Orthorhombic Cu2NiCrF7 from first principles

The starting structure is that of Ag2NiCrF7 (Imma), with Ag replaced by Cu.

Method
VASP relaxed the atoms and the lattice in PBE+U, with PBE PAW potentials (F, Cr_pv, Ni_pv, Cu), a 520 eV cutoff, Gaussian smearing of 0.05 eV, U = 3.7 eV on Cr d, U = 6.2 eV on Ni d and 4×4×4 k-points along the computed cell's own vectors. r2SCAN was run once at that geometry, with no U, from the same starting spins. Its potential for Cr has the 3p shell in the core. The spins are collinear and spin–orbit coupling is left out, so no moment has an orbital part. An atom's moment is the part within a sphere round it, so the atoms' moments needn't add up to the cell's. In a test, such moments on V to Ni lay typically 0.2 to 0.4 μB from measured ordered moments. In a test, a search of spin orders like the one below ended with antiparallel spins for three in four known antiferromagnets, and with parallel ones for seven in eight ferromagnets.

Computing times, on virtual CPUs of a shared Intel Xeon server
Method | k-points | Work | Runs | Total CPU time
PBE+U (VASP) | 4×4×4 | 1 cell of 22 atoms, relaxed | 10 | 19 h
r2SCAN (VASP) | 4×4×4 | 1 cell of 22 atoms, fixed geometry | 1 | 5.1 h
A total includes any relaxation, mostly from another method's geometry, and further runs for band edges, spin states, other properties or references, whose cells and meshes can differ.

A machine-learned potential finds that the relaxed structure, once disturbed, distorts and gains about 45 meV per atom or more. In a metal, r2SCAN tends to overstate moments. The PBE+U formation energy is against the pure elements, each relaxed by the same method but with no U on Cr or Ni. It includes the fitted corrections of Wang et al. (2021) that the Materials Project uses: −0.462 eV for each F, −1.999 eV for each Cr and −2.541 eV for each Ni. In a test on known compounds, such values lay typically 0.05 eV per atom from measured enthalpies, and over 0.18 in one case of ten. It doesn't show whether the crystal is stable against other compounds.

Results
Net spin moment of the 22-atom cell: PBE+U gives 2.00 μB, r2SCAN gives 2.16 μB
Formation energy: PBE+U gives −2.108 eV/atom
Volume: PBE+U gives 12.53 Å³ per atom

In PBE+U the state given has antiparallel spins that don't cancel, and no gap or one of under 0.1 eV. Its spins started with sizes of 4 μB on Cr and 3 μB on Ni. The crystal was first relaxed from a start with parallel spins, and two other patterns of signs were then tried at that geometry. The lower lay 3 meV per atom of Cr or Ni below the first state, so it was relaxed in its turn and is the one given. The first had parallel spins, with a net moment of 10.21 μB for this cell. So small a difference leaves the true order open. The relaxation kept the symmetry of the atoms and their starting spins. Any distortions of under 0.02 Å were then averaged out.

Structure
The crystal is orthorhombic (Imma). Its 22-atom cell in extended XYZ format, in Å:
22
Lattice="-3.7533 5.2678 3.486 3.7533 -5.2678 3.486 3.7533 5.2678 -3.486" pbc="T T T"
F 3.753 0.958 1.823
F 3.753 4.31 1.823
F 5.239 1.315 -0.38
F 2.268 3.953 -0.38
F 1.485 -1.315 3.106
F 2.268 1.315 -0.38
F 1.485 3.953 3.866
F 2.268 6.582 0.38
F 1.485 1.315 3.866
F -1.485 3.953 3.866
F 3.753 -2.634 2.346
F 0 4.31 1.663
F 0 0.958 1.663
F 0 7.902 1.14
Cr 1.877 2.634 -1.743
Cr 1.877 -2.634 1.743
Ni 3.753 0 0
Ni 0 0 3.486
Cu 0 5.268 0
Cu 0 0 0
Cu 1.877 2.634 1.743
Cu -1.877 2.634 1.743

Spin moments in μB, in the same order of atoms:
PBE+U: −0.02 −0.02 −0.02 −0.02 −0.02 −0.02 −0.02 −0.02 −0.02 −0.02 0.00 −0.02 −0.02 0.00 2.97 2.97 −1.84 −1.84 −0.05 −0.05 −0.02 −0.02
r2SCAN: −0.04 −0.04 −0.02 −0.02 −0.02 −0.02 −0.02 −0.02 −0.02 −0.02 0.01 −0.04 −0.04 0.01 2.92 2.92 −1.74 −1.74 −0.01 −0.01 −0.02 −0.02